Orthorhombic Ac2Cu2O2SeS from first principles

Ac2Cu2O2SeS was derived from AcCuOS (P4/nmm) by replacing 50% of the S by Se in an ordered pattern.

Method
VASP relaxed the cell in HSE06, with PBE PAW potentials (O, S, Cu, Se, Ac), a 520 eV cutoff, Gaussian smearing of 0.02 eV, 25% exact exchange screened at 0.2 1/Å, and energies, forces and stresses corrected to twice the k-points along each axis by r2SCAN's change. A copy was also relaxed with r2SCAN (VASP) and the machine-learned potential MACE-MPA-0.

Computing times, on virtual CPUs of a shared Intel Xeon server
Method | k-points | One run
HSE06 (VASP) | 2×2×2 | 15 min on 16 CPUs
r2SCAN (VASP) | 5×5×5 | 4.6 min on 16 CPUs
MGGAC (VASP) | 5×5×5 | 14 min on 4 CPUs
mBJ (VASP) | 5×5×5 | 66 min on 2 CPUs
MACE-MPA-0 | n/a | under 1 s on 1 CPU
One run is the wall time to compute the 16-atom cell from scratch, at fixed geometry with those k-points, plus any analysis of its bands, orbitals and charges, which differs between methods. Semilocal runs correct the energies, forces and stresses of HSE06 (VASP) for a coarse k-mesh, and a single run's time leaves them out.

Spin-orbit coupling is left out of the properties listed below, though the crystal holds Ac. The formation energy's elemental references include the S8 molecule. The HSE06 k-mesh is coarse, which can put its gap about 0.1 eV off.

Structure
The crystal is orthorhombic (Imma). Its primitive cell in extended XYZ format, in Å:
16
Lattice="-4.1389 4.1389 0 -4.1251 -4.1251 0 4.132 -0.0069 8.8352" pbc="T T T"
O -0.003 -0.003 4.418
O -4.129 0.01 4.418
O -2.06 -2.06 4.418
O -2.072 2.067 4.418
Se 2.066 -0.003 7.462
Se -4.129 -2.059 1.373
S -2.066 0.003 7.447
S -4.135 2.073 1.388
Cu -4.053 4.053 0
Cu -4.218 0.093 0
Cu -6.115 1.99 0
Cu -2.156 2.156 0
Ac -6.198 0.01 3.122
Ac -2.066 0.003 3.101
Ac -0.003 2.066 5.713
Ac 0.003 -2.066 5.735

Stability
At 0 K, MACE-MPA-0 finds no imaginary vibration in a supercell of 64 atoms.

Properties
Method | Band gap (eV) | Formation energy (eV/atom) | Volume per atom (Å³) | Bulk modulus (GPa)
HSE06 | 2.60 | −2.204 | 18.86 | n/a
r2SCAN | 1.88 | −2.250 | 18.82 | n/a
MACE-MPA-0 | n/a | −2.081 | 19.36 | 67

In HSE06 the gap is direct in this ordered cell; the valence edge is mainly Cu d and S p.